Relaxed structures: LaZnAl

In LaZnAl, one Al atom in 8 was replaced by Ga or In. All runs used one cell of 24 atoms, in which the atoms and the lattice relaxed.

LaZnAl (P4/nmm), relaxed in r2SCAN:
{"group": "P4/nmm", "origin": 2, "cell": {"a": 4.351, "c": 7.461}, "sites": [["Al", "2a", 0.25, 0.75, 0], ["La", "2c", 0.25, 0.25, 0.3216], ["Zn", "2c", 0.25, 0.25, 0.7903]]}

LaZnAl (P4/nmm), relaxed in PBEsol:
{"group": "P4/nmm", "origin": 2, "cell": {"a": 4.284, "c": 7.339}, "sites": [["Al", "2a", 0.25, 0.75, 0], ["La", "2c", 0.25, 0.25, 0.333], ["Zn", "2c", 0.25, 0.25, 0.787]]}

LaZnAl (P4/nmm), relaxed in r2SCAN+SOC:
{"group": "P4/nmm", "origin": 2, "cell": {"a": 4.349, "c": 7.464}, "sites": [["Al", "2a", 0.25, 0.75, 0], ["La", "2c", 0.25, 0.25, 0.3217], ["Zn", "2c", 0.25, 0.25, 0.7902]]}

LaZnAl (P4/nmm), relaxed in HSEsol:
{"group": "P4/nmm", "origin": 2, "cell": {"a": 4.328, "c": 7.464}, "sites": [["Al", "2a", 0.25, 0.75, 0], ["La", "2c", 0.25, 0.25, 0.321], ["Zn", "2c", 0.25, 0.25, 0.7887]]}

LaZnAl (P4/nmm), relaxed in HSE06:
{"group": "P4/nmm", "origin": 2, "cell": {"a": 4.375, "c": 7.556}, "sites": [["Al", "2a", 0.25, 0.75, 0], ["La", "2c", 0.25, 0.25, 0.3182], ["Zn", "2c", 0.25, 0.25, 0.7886]]}

Ga substituting for Al in LaZnAl (P4/nmm), 1 in 8, relaxed in r2SCAN:
{"group": "I-4m2", "cell": {"a": 8.727, "c": 14.839}, "sites": [["Al", "2b", 0, 0, 0.5], ["Al", "4f", 0, 0.5, 0.5013], ["Al", "8g", 0.2449, 0.2449, 0.5], ["Ga", "2a", 0, 0, 0], ["La", "8i", 0, 0.2465, 0.8427], ["La", "8i", 0, 0.2518, 0.3373], ["Zn", "8i", 0, 0.2485, 0.6076], ["Zn", "8i", 0, 0.2524, 0.1026]]}

Ga substituting for Al in LaZnAl (P4/nmm), 1 in 8, relaxed in PBEsol:
{"group": "I-4m2", "cell": {"a": 8.598, "c": 14.622}, "sites": [["Al", "2b", 0, 0, 0.5], ["Al", "4f", 0, 0.5, 0.5017], ["Al", "8g", 0.2452, 0.2452, 0.5], ["Ga", "2a", 0, 0, 0], ["La", "8i", 0, 0.2454, 0.838], ["La", "8i", 0, 0.2524, 0.3325], ["Zn", "8i", 0, 0.2487, 0.6095], ["Zn", "8i", 0, 0.2521, 0.1036]]}

Ga substituting for Al in LaZnAl (P4/nmm), 1 in 8, relaxed in r2SCAN+SOC:
{"group": "I-4m2", "cell": {"a": 8.723, "c": 14.851}, "sites": [["Al", "2b", 0, 0, 0.5], ["Al", "4f", 0, 0.5, 0.5013], ["Al", "8g", 0.2449, 0.2449, 0.5], ["Ga", "2a", 0, 0, 0], ["La", "8i", 0, 0.2464, 0.8427], ["La", "8i", 0, 0.2518, 0.3373], ["Zn", "8i", 0, 0.2485, 0.6077], ["Zn", "8i", 0, 0.2524, 0.1026]]}

Ga substituting for Al in LaZnAl (P4/nmm), 1 in 8, relaxed in HSEsol:
{"group": "I-4m2", "cell": {"a": 8.669, "c": 14.881}, "sites": [["Al", "2b", 0, 0, 0.5], ["Al", "4f", 0, 0.5, 0.5018], ["Al", "8g", 0.2434, 0.2434, 0.5], ["Ga", "2a", 0, 0, 0], ["La", "8i", 0, 0.2459, 0.844], ["La", "8i", 0, 0.2528, 0.3362], ["Zn", "8i", 0, 0.2476, 0.6097], ["Zn", "8i", 0, 0.2528, 0.102]]}

Ga substituting for Al in LaZnAl (P4/nmm), 1 in 8, relaxed in HSE06:
{"group": "I-4m2", "cell": {"a": 8.768, "c": 15.051}, "sites": [["Al", "2b", 0, 0, 0.5], ["Al", "4f", 0, 0.5, 0.5018], ["Al", "8g", 0.2431, 0.2431, 0.5], ["Ga", "2a", 0, 0, 0], ["La", "8i", 0, 0.2461, 0.8454], ["La", "8i", 0, 0.2525, 0.3377], ["Zn", "8i", 0, 0.2475, 0.6096], ["Zn", "8i", 0, 0.2533, 0.1021]]}

In substituting for Al in LaZnAl (P4/nmm), 1 in 8, relaxed in r2SCAN:
{"group": "I-4m2", "cell": {"a": 8.747, "c": 14.978}, "sites": [["Al", "2b", 0, 0, 0.5], ["Al", "4f", 0, 0.5, 0.0006], ["Al", "8g", 0.2481, 0.2481, 0.5], ["In", "2a", 0, 0, 0], ["La", "8i", 0, 0.2486, 0.3392], ["La", "8i", 0, 0.2541, 0.8381], ["Zn", "8i", 0, 0.2503, 0.6044], ["Zn", "8i", 0, 0.2564, 0.1092]]}

In substituting for Al in LaZnAl (P4/nmm), 1 in 8, relaxed in PBEsol:
{"group": "I-4m2", "cell": {"a": 8.614, "c": 14.751}, "sites": [["Al", "2b", 0, 0, 0.5], ["Al", "4f", 0, 0.5, 0.0004], ["Al", "8g", 0.2487, 0.2487, 0.5], ["In", "2a", 0, 0, 0], ["La", "8i", 0, 0.2478, 0.3347], ["La", "8i", 0, 0.254, 0.8326], ["Zn", "8i", 0, 0.2505, 0.6057], ["Zn", "8i", 0, 0.2564, 0.1107]]}

In substituting for Al in LaZnAl (P4/nmm), 1 in 8, relaxed in r2SCAN+SOC:
{"group": "I-4m2", "cell": {"a": 8.742, "c": 14.988}, "sites": [["Al", "2b", 0, 0, 0.5], ["Al", "4f", 0, 0.5, 0.0006], ["Al", "8g", 0.2481, 0.2481, 0.5], ["In", "2a", 0, 0, 0], ["La", "8i", 0, 0.2487, 0.3392], ["La", "8i", 0, 0.2541, 0.8381], ["Zn", "8i", 0, 0.2503, 0.6044], ["Zn", "8i", 0, 0.2563, 0.1091]]}

In substituting for Al in LaZnAl (P4/nmm), 1 in 8, relaxed in HSEsol:
{"group": "I-4m2", "cell": {"a": 8.693, "c": 14.989}, "sites": [["Al", "2b", 0, 0, 0.5], ["Al", "4f", 0, 0.5, 0.0008], ["Al", "8g", 0.2494, 0.2494, 0.5], ["In", "2a", 0, 0, 0], ["La", "8i", 0, 0.2485, 0.3403], ["La", "8i", 0, 0.254, 0.8379], ["Zn", "8i", 0, 0.2508, 0.6046], ["Zn", "8i", 0, 0.255, 0.1101]]}

In substituting for Al in LaZnAl (P4/nmm), 1 in 8, relaxed in HSE06:
{"group": "I-4m2", "cell": {"a": 8.791, "c": 15.167}, "sites": [["Al", "2b", 0, 0, 0.5], ["Al", "4f", 0, 0.5, 0.0009], ["Al", "8g", 0.2492, 0.2492, 0.5], ["In", "2a", 0, 0, 0], ["La", "8i", 0, 0.2484, 0.3414], ["La", "8i", 0, 0.2543, 0.8393], ["Zn", "8i", 0, 0.2507, 0.6048], ["Zn", "8i", 0, 0.2554, 0.1102]]}
